Relaxed structures: ScZr4In

Films of ScZr4In with (010) faces were cut to different thicknesses. Each has the bulk's composition, and bare surfaces. Indices refer to the conventional cell of the ordered crystal (Cmmm). On the tetragonal axes of the simpler crystal in which Sc and In aren't told apart, (010) is of the type {001}. The in-plane lattice was held at the bulk's, and all atoms relaxed.

The (010) surface of ScZr4In (Cmmm), 7.1 Å film, relaxed in r2SCAN:
6
Lattice="4.3077 0.0006 0 -0.0006 4.4487 0 0 0 17.8409" pbc="T T F"
Zr 0 0 6.647
Zr 2.154 2.225 6.676
In 2.154 0 8.92
Sc 0 2.224 8.92
Zr 0 0 11.194
Zr 2.154 2.225 11.165

The (010) surface of ScZr4In (Cmmm), 7.1 Å film, relaxed in PBEsol:
6
Lattice="4.268 0.0006 0 -0.0006 4.3845 0 0 0 17.8409" pbc="T T F"
Zr 0 0 6.69
Zr 2.134 2.193 6.702
In 2.134 0 8.92
Sc 0 2.192 8.92
Zr 2.134 2.193 11.139
Zr 0 0 11.151

The (010) surface of ScZr4In (Cmmm), 14.1 Å film, relaxed in r2SCAN:
12
Lattice="4.3077 0.0006 0 -0.0006 4.4487 0 0 0 24.9077" pbc="T T F"
Zr 0 0 6.616
Zr 2.154 2.225 6.619
In 2.154 0 8.87
Sc 0 2.224 8.853
Zr 0 0 11.28
Zr 2.154 2.225 11.329
Zr 2.154 0 13.578
Zr 0 2.224 13.628
In 2.154 2.225 16.038
Sc 0 0 16.055
Zr 2.154 0 18.289
Zr 0 2.224 18.291

The (010) surface of ScZr4In (Cmmm), 14.1 Å film, relaxed in PBEsol:
12
Lattice="4.268 0.0006 0 -0.0006 4.3845 0 0 0 24.9077" pbc="T T F"
Zr 0 0 6.71
Zr 2.134 2.193 6.72
In 2.134 0 8.933
Sc 0 2.192 8.918
Zr 0 0 11.301
Zr 2.134 2.193 11.324
Zr 2.134 0 13.584
Zr 0 2.192 13.606
Sc 0 0 15.989
In 2.134 2.193 15.974
Zr 2.134 0 18.187
Zr 0 2.192 18.198

The (010) surface of ScZr4In (Cmmm), 21.2 Å film, relaxed in r2SCAN:
18
Lattice="4.3077 0.0006 0 -0.0006 4.4487 0 0 0 31.9746" pbc="T T F"
Zr 0 0 6.531
Zr 2.154 2.225 6.521
In 2.154 0 8.781
Sc 0 2.224 8.765
Zr 0 0 11.184
Zr 2.154 2.225 11.261
Zr 2.154 0 13.487
Zr 0 2.224 13.546
Sc 0 0 15.987
In 2.154 2.225 15.987
Zr 0 2.224 18.428
Zr 2.154 0 18.488
Zr 2.154 2.225 20.713
Zr 0 0 20.79
In 2.154 0 23.193
Sc 0 2.224 23.209
Zr 0 0 25.444
Zr 2.154 2.225 25.453

The (010) surface of ScZr4In (Cmmm), 21.2 Å film, relaxed in PBEsol:
18
Lattice="4.268 0.0006 0 -0.0006 4.3845 0 0 0 31.9746" pbc="T T F"
Zr 0 0 6.705
Zr 2.134 2.193 6.705
In 2.134 0 8.926
Sc 0 2.192 8.912
Zr 0 0 11.282
Zr 2.134 2.193 11.336
Zr 2.134 0 13.575
Zr 0 2.192 13.604
Sc 0 0 15.987
In 2.134 2.193 15.987
Zr 2.134 0 18.399
Zr 0 2.192 18.37
Zr 2.134 2.193 20.638
Zr 0 0 20.693
In 2.134 0 23.049
Sc 0 2.192 23.062
Zr 0 0 25.27
Zr 2.134 2.193 25.27
